Relaxed structures: MgTe

A uniaxial stress strained MgTe along [001]. Positive strain is tensile. The atoms and the rest of the lattice relaxed, so that the only stress is the imposed one.

MgTe (Fm-3m), relaxed in LDA (GPAW):
{"group": "Fm-3m", "cell": {"a": 5.843}, "sites": [["Mg", "4a", 0, 0, 0], ["Te", "4b", 0, 0, 0.5]]}

MgTe (Fm-3m), relaxed in TPSS (VASP):
{"group": "Fm-3m", "cell": {"a": 5.965}, "sites": [["Mg", "4b", 0, 0, 0.5], ["Te", "4a", 0, 0, 0]]}

MgTe (Fm-3m), relaxed in mBEEF (VASP):
{"group": "Fm-3m", "cell": {"a": 5.923}, "sites": [["Mg", "4a", 0, 0, 0], ["Te", "4b", 0, 0, 0.5]]}

MgTe (Fm-3m), -0.5% uniaxial strain along [001], relaxed in HSE06 (VASP):
{"group": "I4/mmm", "cell": {"a": 4.194, "c": 5.895}, "sites": [["Mg", "2a", 0, 0, 0], ["Te", "2b", 0, 0, 0.5]]}

MgTe (Fm-3m), -0.5% uniaxial strain along [001], relaxed in PBEsol (VASP):
{"group": "I4/mmm", "cell": {"a": 4.18, "c": 5.876}, "sites": [["Mg", "2a", 0, 0, 0], ["Te", "2b", 0, 0, 0.5]]}

MgTe (Fm-3m), -0.5% uniaxial strain along [001], relaxed in r2SCAN (VASP):
{"group": "I4/mmm", "cell": {"a": 4.207, "c": 5.917}, "sites": [["Mg", "2a", 0, 0, 0], ["Te", "2b", 0, 0, 0.5]]}

MgTe (Fm-3m), -0.5% uniaxial strain along [001], relaxed in mBEEF (VASP):
{"group": "I4/mmm", "cell": {"a": 4.193, "c": 5.893}, "sites": [["Mg", "2a", 0, 0, 0], ["Te", "2b", 0, 0, 0.5]]}

MgTe (Fm-3m), +0.5% uniaxial strain along [001], relaxed in HSE06 (VASP):
{"group": "I4/mmm", "cell": {"a": 4.185, "c": 5.954}, "sites": [["Mg", "2a", 0, 0, 0], ["Te", "2b", 0, 0, 0.5]]}

MgTe (Fm-3m), +0.5% uniaxial strain along [001], relaxed in PBEsol (VASP):
{"group": "I4/mmm", "cell": {"a": 4.172, "c": 5.935}, "sites": [["Mg", "2a", 0, 0, 0], ["Te", "2b", 0, 0, 0.5]]}

MgTe (Fm-3m), +0.5% uniaxial strain along [001], relaxed in r2SCAN (VASP):
{"group": "I4/mmm", "cell": {"a": 4.198, "c": 5.977}, "sites": [["Mg", "2a", 0, 0, 0], ["Te", "2b", 0, 0, 0.5]]}

MgTe (Fm-3m), +0.5% uniaxial strain along [001], relaxed in mBEEF (VASP):
{"group": "I4/mmm", "cell": {"a": 4.183, "c": 5.953}, "sites": [["Mg", "2a", 0, 0, 0], ["Te", "2b", 0, 0, 0.5]]}

MgTe (Fm-3m), +1% uniaxial strain along [001], relaxed in HSE06 (VASP):
{"group": "I4/mmm", "cell": {"a": 4.18, "c": 5.984}, "sites": [["Mg", "2a", 0, 0, 0], ["Te", "2b", 0, 0, 0.5]]}

MgTe (Fm-3m), +1% uniaxial strain along [001], relaxed in PBEsol (VASP):
{"group": "I4/mmm", "cell": {"a": 4.168, "c": 5.965}, "sites": [["Mg", "2a", 0, 0, 0], ["Te", "2b", 0, 0, 0.5]]}

MgTe (Fm-3m), +1% uniaxial strain along [001], relaxed in r2SCAN (VASP):
{"group": "I4/mmm", "cell": {"a": 4.193, "c": 6.006}, "sites": [["Mg", "2a", 0, 0, 0], ["Te", "2b", 0, 0, 0.5]]}

MgTe (Fm-3m), +1% uniaxial strain along [001], relaxed in LDA (GPAW):
{"group": "I4/mmm", "cell": {"a": 4.124, "c": 5.902}, "sites": [["Mg", "2a", 0, 0, 0], ["Te", "2b", 0, 0, 0.5]]}

MgTe (Fm-3m), +1% uniaxial strain along [001], relaxed in TPSS (VASP):
{"group": "I4/mmm", "cell": {"a": 4.209, "c": 6.024}, "sites": [["Mg", "2a", 0, 0, 0], ["Te", "2b", 0, 0, 0.5]]}

MgTe (Fm-3m), +1% uniaxial strain along [001], relaxed in mBEEF (VASP):
{"group": "I4/mmm", "cell": {"a": 4.179, "c": 5.982}, "sites": [["Mg", "2a", 0, 0, 0], ["Te", "2b", 0, 0, 0.5]]}

MgTe (Fm-3m), +1% uniaxial strain along [001], other dimensions held, relaxed in HSE06 (VASP):
{"group": "I4/mmm", "cell": {"a": 4.189, "c": 5.984}, "sites": [["Mg", "2a", 0, 0, 0], ["Te", "2b", 0, 0, 0.5]]}

MgTe (Fm-3m), +1% uniaxial strain along [001], other dimensions held, relaxed in PBEsol (VASP):
{"group": "I4/mmm", "cell": {"a": 4.176, "c": 5.965}, "sites": [["Mg", "2a", 0, 0, 0], ["Te", "2b", 0, 0, 0.5]]}

MgTe (Fm-3m), +1% uniaxial strain along [001], other dimensions held, relaxed in r2SCAN (VASP):
{"group": "I4/mmm", "cell": {"a": 4.205, "c": 6.006}, "sites": [["Mg", "2a", 0, 0, 0], ["Te", "2b", 0, 0, 0.5]]}

MgTe (Fm-3m), +1% uniaxial strain along [001], other dimensions held, relaxed in mBEEF (VASP):
{"group": "I4/mmm", "cell": {"a": 4.188, "c": 5.982}, "sites": [["Mg", "2a", 0, 0, 0], ["Te", "2b", 0, 0, 0.5]]}
